Relaxed structures: MgZnO2

One point defect at a time was put into MgZnO2: Mg vacancy; Zn vacancy; Mg-on-Zn antisite. The perfect cell has 32 atoms. Its lattice was held, and the atoms relaxed.

A neutral Mg vacancy in MgZnO2 (P-4m2), 32-atom cell, spin-polarized, relaxed in PBEsol (VASP):
{"group": "I-42m", "cell": {"a": 9.196, "c": 8.965}, "sites": [["Mg", "2b", 0, 0, 0.5], ["Mg", "4c", 0, 0.5, 0], ["Mg", "8i", 0.247, 0.247, 0.0038], ["O", "8i", 0.1269, 0.1269, 0.3798], ["O", "8i", 0.1359, 0.1359, 0.8588], ["O", "16j", 0.123, 0.375, 0.1245], ["Zn", "16j", 0.0016, 0.2486, 0.2516]]}

A neutral Zn vacancy in MgZnO2 (P-4m2), 32-atom cell, spin-polarized, relaxed in PBEsol (VASP):
{"group": "I-42m", "cell": {"a": 9.196, "c": 8.965}, "sites": [["Mg", "16j", 0.0024, 0.2505, 0.7479], ["O", "8i", 0.1229, 0.1229, 0.8731], ["O", "8i", 0.1421, 0.1421, 0.3623], ["O", "16j", 0.1227, 0.3739, 0.1253], ["Zn", "2a", 0, 0, 0], ["Zn", "4c", 0, 0.5, 0], ["Zn", "8i", 0.2476, 0.2476, 0.0013]]}

A neutral Mg-on-Zn antisite in MgZnO2 (P-4m2), 32-atom cell, relaxed in PBEsol (VASP):
{"group": "I-42m", "cell": {"a": 9.196, "c": 8.965}, "sites": [["Mg", "2b", 0, 0, 0.5], ["Mg", "16j", 0.001, 0.2503, 0.2486], ["O", "8i", 0.1236, 0.1236, 0.3729], ["O", "8i", 0.1253, 0.1253, 0.8741], ["O", "16j", 0.1242, 0.374, 0.6261], ["Zn", "2a", 0, 0, 0], ["Zn", "4c", 0, 0.5, 0], ["Zn", "8i", 0.2487, 0.2487, 0.4988]]}
